Relaxed structures: MoN

The amount of O in MoN was varied, by putting it in place of one N atom in cells of 32 and 8 atoms. In each cell the atoms and the lattice relaxed.

O substituting for N in MoN (P63/mmc), 6.25% O, relaxed in r2SCAN (VASP):
{"group": "P3m1", "cell": {"a": 5.699, "c": 11.448}, "sites": [["Mo", "1b", "1/3", "2/3", 0.2494], ["Mo", "1b", "1/3", "2/3", 0.4996], ["Mo", "1b", "1/3", "2/3", 0.75], ["Mo", "1b", "1/3", "2/3", 0.9988], ["Mo", "3d", 0.3321, 0.166, 0.0001], ["Mo", "3d", 0.3324, 0.1662, 0.7509], ["Mo", "3d", 0.3387, 0.1693, 0.248], ["Mo", "3d", 0.3444, 0.1722, 0.5036], ["N", "1a", 0, 0, 0.1311], ["N", "1c", "2/3", "1/3", 0.6287], ["N", "1c", "2/3", "1/3", 0.8702], ["N", "3d", 0.1666, 0.3332, 0.6301], ["N", "3d", 0.1667, 0.3333, 0.8702], ["N", "3d", 0.5005, 0.0011, 0.1281], ["N", "3d", 0.5005, 0.0011, 0.3695], ["O", "1a", 0, 0, 0.3707]]}

O substituting for N in MoN (P63/mmc), 25% O, relaxed in r2SCAN (VASP):
8
Lattice="2.8314 0 0 -1.4157 2.4521 0 0 0 11.7189" pbc="T T T"
N 0 1.635 1.44
Mo 0 0 2.799
O 0 1.635 4.394
Mo 0 0 6.003
N 1.416 0.817 7.401
Mo 0 0 8.821
N 1.416 0.817 10.198
Mo 0 0 11.679
